Mn8GaGe3 (Amm2)

Mn8GaGe3 was derived from Mn2Ge (I4/mmm) by replacing 25% of the Ge by Ga in an ordered pattern.

r2SCAN: meta-GGA DFT (our DFT code), gave the structure
HSE06: hybrid DFT (our DFT code), at the r2SCAN geometry
PBEsol: plane-wave DFT (our DFT code), relaxed for itself

Computing times, on virtual CPUs of a shared AMD EPYC server
Method | k-points | One run
r2SCAN (our DFT code) | 6×7×7 | 4.6 min on 2 CPUs
r2SCAN (VASP) | 6×7×7 | not given
PBEsol (our DFT code) | 6×7×7 | 2.9 min on 2 CPUs
HSE06 (our DFT code) | 6×7×7 | 4.8 min on 16 CPUs
HISS (our DFT code) | 6×7×7 | 2.3 min on 16 CPUs
One run is the wall time to compute the 12-atom cell from scratch, at fixed geometry with those k-points, plus any analysis of its bands, orbitals and charges, which differs between methods.

A machine-learned potential finds that this structure, once disturbed, distorts and gains at least 36 meV per atom. r2SCAN tends to overstate a metal's moments. The formation energy's elemental references include antiferromagnetic fcc Mn. HSE06 tends to make a metal's bands too wide and its moments too large, so a GGA is often nearer to measurement. The density of states is a broadened average over interpolated bands, and can be 20% or more from the value at the Fermi level itself. The spins were started parallel, and another order may lie lower. A review of the runs doubts the density of states from r2SCAN (our DFT code) and r2SCAN (our DFT code, second run), as the average over energy may be far from the value at the Fermi level itself, and can even change the other way.

Formation energy (eV/atom): r2SCAN gives −0.131, PBEsol gives −0.023
Spin moment per atom (μB): r2SCAN gives 2.37, HSE06 gives 2.67, PBEsol gives 1.21
Volume per atom (Å³): r2SCAN gives 15.47, PBEsol gives 12.57
Density of states within 0.4 eV of E_F (states/eV per atom): r2SCAN gives 0.67, HSE06 gives 0.38, PBEsol gives 1.00

It has no band gap in r2SCAN, and the states at the Fermi level are mainly Mn d. It has none in HSE06 or HISS either.

At 0 K, PBEsol finds a vibration that is very soft or unstable.

The crystal is orthorhombic, Amm2 (No. 38), with a = 5.320 Å, b = 5.313 Å, c = 13.135 Å. Its sites are Mn 8f (0.250, 0.251, 0.0000), 2a (0, 0, 0.8311), 2b (1/2, 0, 0.3307), 2b (1/2, 0, 0.6689), 2a (0, 0, 0.1690); Ga 2a (0, 0, 0.6360); Ge 2b (1/2, 0, 0.1347), 2b (1/2, 0, 0.8645), 2a (0, 0, 0.3650).